Relaxed structures: SrMgAgSn2

A uniaxial stress strained SrMgAgSn2 along [001]. Positive strain is tensile. The atoms and the rest of the lattice relaxed, so that the only stress is the imposed one.

SrMgAgSn2 (I-4m2), relaxed in r2SCAN+D3(BJ)+SOC (our DFT code):
{"group": "I-4m2", "cell": {"a": 4.603, "c": 12.241}, "sites": [["Ag", "2d", 0, 0.5, 0.75], ["Mg", "2c", 0, 0.5, 0.25], ["Sn", "4e", 0, 0, 0.3854], ["Sr", "2a", 0, 0, 0]]}

SrMgAgSn2 (I-4m2), relaxed in OFR2 (VASP):
{"group": "I-4m2", "cell": {"a": 4.592, "c": 12.204}, "sites": [["Ag", "2d", 0, 0.5, 0.75], ["Mg", "2c", 0, 0.5, 0.25], ["Sn", "4e", 0, 0, 0.3851], ["Sr", "2a", 0, 0, 0]]}

SrMgAgSn2 (I-4m2), relaxed in HSE06 (our DFT code):
{"group": "I-4m2", "cell": {"a": 4.666, "c": 12.253}, "sites": [["Ag", "2d", 0, 0.5, 0.75], ["Mg", "2c", 0, 0.5, 0.25], ["Sn", "4e", 0, 0, 0.3852], ["Sr", "2a", 0, 0, 0]]}

SrMgAgSn2 (I-4m2), relaxed in HSE03 (our DFT code):
{"group": "I-4m2", "cell": {"a": 4.67, "c": 12.271}, "sites": [["Ag", "2d", 0, 0.5, 0.75], ["Mg", "2c", 0, 0.5, 0.25], ["Sn", "4e", 0, 0, 0.3851], ["Sr", "2a", 0, 0, 0]]}

SrMgAgSn2 (I-4m2), relaxed in AM05 (SIESTA):
{"group": "I-4m2", "cell": {"a": 4.593, "c": 12.313}, "sites": [["Ag", "2d", 0, 0.5, 0.75], ["Mg", "2c", 0, 0.5, 0.25], ["Sn", "4e", 0, 0, 0.3855], ["Sr", "2a", 0, 0, 0]]}

SrMgAgSn2 (I-4m2), -3% uniaxial strain along [001], relaxed in r2SCAN (our DFT code):
{"group": "I-4m2", "cell": {"a": 4.687, "c": 11.937}, "sites": [["Ag", "2d", 0, 0.5, 0.75], ["Mg", "2c", 0, 0.5, 0.25], ["Sn", "4e", 0, 0, 0.3833], ["Sr", "2a", 0, 0, 0]]}

SrMgAgSn2 (I-4m2), -3% uniaxial strain along [001], relaxed in PBEsol (our DFT code):
{"group": "I-4m2", "cell": {"a": 4.633, "c": 11.871}, "sites": [["Ag", "2d", 0, 0.5, 0.75], ["Mg", "2c", 0, 0.5, 0.25], ["Sn", "4e", 0, 0, 0.3834], ["Sr", "2a", 0, 0, 0]]}

SrMgAgSn2 (I-4m2), -3% uniaxial strain along [001], relaxed in r2SCAN+D3(BJ)+SOC (our DFT code):
{"group": "I-4m2", "cell": {"a": 4.648, "c": 11.874}, "sites": [["Ag", "2d", 0, 0.5, 0.75], ["Mg", "2c", 0, 0.5, 0.25], ["Sn", "4e", 0, 0, 0.3835], ["Sr", "2a", 0, 0, 0]]}

SrMgAgSn2 (I-4m2), -3% uniaxial strain along [001], relaxed in OFR2 (VASP):
{"group": "I-4m2", "cell": {"a": 4.638, "c": 11.838}, "sites": [["Ag", "2d", 0, 0.5, 0.75], ["Mg", "2c", 0, 0.5, 0.25], ["Sn", "4e", 0, 0, 0.3832], ["Sr", "2a", 0, 0, 0]]}

SrMgAgSn2 (I-4m2), -3% uniaxial strain along [001], relaxed in HSE06 (our DFT code):
{"group": "I-4m2", "cell": {"a": 4.708, "c": 11.887}, "sites": [["Ag", "2d", 0, 0.5, 0.75], ["Mg", "2c", 0, 0.5, 0.25], ["Sn", "4e", 0, 0, 0.3833], ["Sr", "2a", 0, 0, 0]]}

SrMgAgSn2 (I-4m2), -3% uniaxial strain along [001], relaxed in HSE03 (our DFT code):
{"group": "I-4m2", "cell": {"a": 4.713, "c": 11.904}, "sites": [["Ag", "2d", 0, 0.5, 0.75], ["Mg", "2c", 0, 0.5, 0.25], ["Sn", "4e", 0, 0, 0.3832], ["Sr", "2a", 0, 0, 0]]}

SrMgAgSn2 (I-4m2), -3% uniaxial strain along [001], relaxed in AM05 (SIESTA):
{"group": "I-4m2", "cell": {"a": 4.638, "c": 11.944}, "sites": [["Ag", "2d", 0, 0.5, 0.75], ["Mg", "2c", 0, 0.5, 0.25], ["Sn", "4e", 0, 0, 0.3837], ["Sr", "2a", 0, 0, 0]]}

SrMgAgSn2 (I-4m2), -1.5% uniaxial strain along [001], relaxed in r2SCAN (our DFT code):
{"group": "I-4m2", "cell": {"a": 4.664, "c": 12.122}, "sites": [["Ag", "2d", 0, 0.5, 0.75], ["Mg", "2c", 0, 0.5, 0.25], ["Sn", "4e", 0, 0, 0.3843], ["Sr", "2a", 0, 0, 0]]}

SrMgAgSn2 (I-4m2), -1.5% uniaxial strain along [001], relaxed in PBEsol (our DFT code):
{"group": "I-4m2", "cell": {"a": 4.608, "c": 12.054}, "sites": [["Ag", "2d", 0, 0.5, 0.75], ["Mg", "2c", 0, 0.5, 0.25], ["Sn", "4e", 0, 0, 0.3844], ["Sr", "2a", 0, 0, 0]]}

SrMgAgSn2 (I-4m2), -1.5% uniaxial strain along [001], relaxed in r2SCAN+D3(BJ)+SOC (our DFT code):
{"group": "I-4m2", "cell": {"a": 4.624, "c": 12.058}, "sites": [["Ag", "2d", 0, 0.5, 0.75], ["Mg", "2c", 0, 0.5, 0.25], ["Sn", "4e", 0, 0, 0.3845], ["Sr", "2a", 0, 0, 0]]}

SrMgAgSn2 (I-4m2), -1.5% uniaxial strain along [001], relaxed in OFR2 (VASP):
{"group": "I-4m2", "cell": {"a": 4.614, "c": 12.021}, "sites": [["Ag", "2d", 0, 0.5, 0.75], ["Mg", "2c", 0, 0.5, 0.25], ["Sn", "4e", 0, 0, 0.3842], ["Sr", "2a", 0, 0, 0]]}

SrMgAgSn2 (I-4m2), -1.5% uniaxial strain along [001], relaxed in HSE06 (our DFT code):
{"group": "I-4m2", "cell": {"a": 4.685, "c": 12.071}, "sites": [["Ag", "2d", 0, 0.5, 0.75], ["Mg", "2c", 0, 0.5, 0.25], ["Sn", "4e", 0, 0, 0.3843], ["Sr", "2a", 0, 0, 0]]}

SrMgAgSn2 (I-4m2), -1.5% uniaxial strain along [001], relaxed in HSE03 (our DFT code):
{"group": "I-4m2", "cell": {"a": 4.69, "c": 12.088}, "sites": [["Ag", "2d", 0, 0.5, 0.75], ["Mg", "2c", 0, 0.5, 0.25], ["Sn", "4e", 0, 0, 0.3842], ["Sr", "2a", 0, 0, 0]]}

SrMgAgSn2 (I-4m2), -1.5% uniaxial strain along [001], relaxed in AM05 (SIESTA):
{"group": "I-4m2", "cell": {"a": 4.615, "c": 12.128}, "sites": [["Ag", "2d", 0, 0.5, 0.75], ["Mg", "2c", 0, 0.5, 0.25], ["Sn", "4e", 0, 0, 0.3847], ["Sr", "2a", 0, 0, 0]]}

SrMgAgSn2 (I-4m2), +1.5% uniaxial strain along [001], relaxed in r2SCAN (our DFT code):
{"group": "I-4m2", "cell": {"a": 4.625, "c": 12.491}, "sites": [["Ag", "2d", 0, 0.5, 0.75], ["Mg", "2c", 0, 0.5, 0.25], ["Sn", "4e", 0, 0, 0.3858], ["Sr", "2a", 0, 0, 0]]}

SrMgAgSn2 (I-4m2), +1.5% uniaxial strain along [001], relaxed in PBEsol (our DFT code):
{"group": "I-4m2", "cell": {"a": 4.566, "c": 12.421}, "sites": [["Ag", "2d", 0, 0.5, 0.75], ["Mg", "2c", 0, 0.5, 0.25], ["Sn", "4e", 0, 0, 0.3861], ["Sr", "2a", 0, 0, 0]]}

SrMgAgSn2 (I-4m2), +1.5% uniaxial strain along [001], relaxed in r2SCAN+D3(BJ)+SOC (our DFT code):
{"group": "I-4m2", "cell": {"a": 4.585, "c": 12.425}, "sites": [["Ag", "2d", 0, 0.5, 0.75], ["Mg", "2c", 0, 0.5, 0.25], ["Sn", "4e", 0, 0, 0.3861], ["Sr", "2a", 0, 0, 0]]}

SrMgAgSn2 (I-4m2), +1.5% uniaxial strain along [001], relaxed in OFR2 (VASP):
{"group": "I-4m2", "cell": {"a": 4.572, "c": 12.388}, "sites": [["Ag", "2d", 0, 0.5, 0.75], ["Mg", "2c", 0, 0.5, 0.25], ["Sn", "4e", 0, 0, 0.3858], ["Sr", "2a", 0, 0, 0]]}

SrMgAgSn2 (I-4m2), +1.5% uniaxial strain along [001], relaxed in HSE06 (our DFT code):
{"group": "I-4m2", "cell": {"a": 4.647, "c": 12.438}, "sites": [["Ag", "2d", 0, 0.5, 0.75], ["Mg", "2c", 0, 0.5, 0.25], ["Sn", "4e", 0, 0, 0.3859], ["Sr", "2a", 0, 0, 0]]}

SrMgAgSn2 (I-4m2), +1.5% uniaxial strain along [001], relaxed in HSE03 (our DFT code):
{"group": "I-4m2", "cell": {"a": 4.651, "c": 12.456}, "sites": [["Ag", "2d", 0, 0.5, 0.75], ["Mg", "2c", 0, 0.5, 0.25], ["Sn", "4e", 0, 0, 0.3858], ["Sr", "2a", 0, 0, 0]]}

SrMgAgSn2 (I-4m2), +1.5% uniaxial strain along [001], relaxed in AM05 (SIESTA):
{"group": "I-4m2", "cell": {"a": 4.573, "c": 12.498}, "sites": [["Ag", "2d", 0, 0.5, 0.75], ["Mg", "2c", 0, 0.5, 0.25], ["Sn", "4e", 0, 0, 0.3863], ["Sr", "2a", 0, 0, 0]]}

SrMgAgSn2 (I-4m2), +3% uniaxial strain along [001], relaxed in r2SCAN (our DFT code):
{"group": "I-4m2", "cell": {"a": 4.608, "c": 12.676}, "sites": [["Ag", "2d", 0, 0.5, 0.75], ["Mg", "2c", 0, 0.5, 0.25], ["Sn", "4e", 0, 0, 0.3865], ["Sr", "2a", 0, 0, 0]]}

SrMgAgSn2 (I-4m2), +3% uniaxial strain along [001], relaxed in PBEsol (our DFT code):
{"group": "I-4m2", "cell": {"a": 4.547, "c": 12.605}, "sites": [["Ag", "2d", 0, 0.5, 0.75], ["Mg", "2c", 0, 0.5, 0.25], ["Sn", "4e", 0, 0, 0.3868], ["Sr", "2a", 0, 0, 0]]}

SrMgAgSn2 (I-4m2), +3% uniaxial strain along [001], relaxed in PBEsol+D3(BJ) (GPAW):
{"group": "I-4m2", "cell": {"a": 4.463, "c": 12.444}, "sites": [["Ag", "2d", 0, 0.5, 0.75], ["Mg", "2c", 0, 0.5, 0.25], ["Sn", "4e", 0, 0, 0.3872], ["Sr", "2a", 0, 0, 0]]}

SrMgAgSn2 (I-4m2), +3% uniaxial strain along [001], relaxed in r2SCAN+D3(BJ)+SOC (our DFT code):
{"group": "I-4m2", "cell": {"a": 4.568, "c": 12.609}, "sites": [["Ag", "2d", 0, 0.5, 0.75], ["Mg", "2c", 0, 0.5, 0.25], ["Sn", "4e", 0, 0, 0.3867], ["Sr", "2a", 0, 0, 0]]}

SrMgAgSn2 (I-4m2), +3% uniaxial strain along [001], relaxed in OFR2 (VASP):
{"group": "I-4m2", "cell": {"a": 4.558, "c": 12.571}, "sites": [["Ag", "2d", 0, 0.5, 0.75], ["Mg", "2c", 0, 0.5, 0.25], ["Sn", "4e", 0, 0, 0.3864], ["Sr", "2a", 0, 0, 0]]}

SrMgAgSn2 (I-4m2), +3% uniaxial strain along [001], relaxed in HSE06 (our DFT code):
{"group": "I-4m2", "cell": {"a": 4.63, "c": 12.622}, "sites": [["Ag", "2d", 0, 0.5, 0.75], ["Mg", "2c", 0, 0.5, 0.25], ["Sn", "4e", 0, 0, 0.3866], ["Sr", "2a", 0, 0, 0]]}

SrMgAgSn2 (I-4m2), +3% uniaxial strain along [001], relaxed in HSE03 (our DFT code):
{"group": "I-4m2", "cell": {"a": 4.634, "c": 12.64}, "sites": [["Ag", "2d", 0, 0.5, 0.75], ["Mg", "2c", 0, 0.5, 0.25], ["Sn", "4e", 0, 0, 0.3865], ["Sr", "2a", 0, 0, 0]]}

SrMgAgSn2 (I-4m2), +3% uniaxial strain along [001], relaxed in AM05 (SIESTA):
{"group": "I-4m2", "cell": {"a": 4.553, "c": 12.682}, "sites": [["Ag", "2d", 0, 0.5, 0.75], ["Mg", "2c", 0, 0.5, 0.25], ["Sn", "4e", 0, 0, 0.3869], ["Sr", "2a", 0, 0, 0]]}

SrMgAgSn2 (I-4m2), +3% uniaxial strain along [001], other dimensions held, relaxed in r2SCAN (our DFT code):
{"group": "I-4m2", "cell": {"a": 4.643, "c": 12.676}, "sites": [["Ag", "2d", 0, 0.5, 0.75], ["Mg", "2c", 0, 0.5, 0.25], ["Sn", "4e", 0, 0, 0.3862], ["Sr", "2a", 0, 0, 0]]}

SrMgAgSn2 (I-4m2), +3% uniaxial strain along [001], other dimensions held, relaxed in PBEsol (our DFT code):
{"group": "I-4m2", "cell": {"a": 4.586, "c": 12.605}, "sites": [["Ag", "2d", 0, 0.5, 0.75], ["Mg", "2c", 0, 0.5, 0.25], ["Sn", "4e", 0, 0, 0.3863], ["Sr", "2a", 0, 0, 0]]}

SrMgAgSn2 (I-4m2), +3% uniaxial strain along [001], other dimensions held, relaxed in r2SCAN+D3(BJ)+SOC (our DFT code):
{"group": "I-4m2", "cell": {"a": 4.603, "c": 12.609}, "sites": [["Ag", "2d", 0, 0.5, 0.75], ["Mg", "2c", 0, 0.5, 0.25], ["Sn", "4e", 0, 0, 0.3864], ["Sr", "2a", 0, 0, 0]]}

SrMgAgSn2 (I-4m2), +3% uniaxial strain along [001], other dimensions held, relaxed in OFR2 (VASP):
{"group": "I-4m2", "cell": {"a": 4.592, "c": 12.571}, "sites": [["Ag", "2d", 0, 0.5, 0.75], ["Mg", "2c", 0, 0.5, 0.25], ["Sn", "4e", 0, 0, 0.386], ["Sr", "2a", 0, 0, 0]]}

SrMgAgSn2 (I-4m2), +3% uniaxial strain along [001], other dimensions held, relaxed in HSE06 (our DFT code):
{"group": "I-4m2", "cell": {"a": 4.666, "c": 12.622}, "sites": [["Ag", "2d", 0, 0.5, 0.75], ["Mg", "2c", 0, 0.5, 0.25], ["Sn", "4e", 0, 0, 0.3863], ["Sr", "2a", 0, 0, 0]]}

SrMgAgSn2 (I-4m2), +3% uniaxial strain along [001], other dimensions held, relaxed in HSE03 (our DFT code):
{"group": "I-4m2", "cell": {"a": 4.67, "c": 12.64}, "sites": [["Ag", "2d", 0, 0.5, 0.75], ["Mg", "2c", 0, 0.5, 0.25], ["Sn", "4e", 0, 0, 0.3862], ["Sr", "2a", 0, 0, 0]]}

SrMgAgSn2 (I-4m2), +3% uniaxial strain along [001], other dimensions held, relaxed in AM05 (SIESTA):
{"group": "I-4m2", "cell": {"a": 4.593, "c": 12.682}, "sites": [["Ag", "2d", 0, 0.5, 0.75], ["Mg", "2c", 0, 0.5, 0.25], ["Sn", "4e", 0, 0, 0.3865], ["Sr", "2a", 0, 0, 0]]}
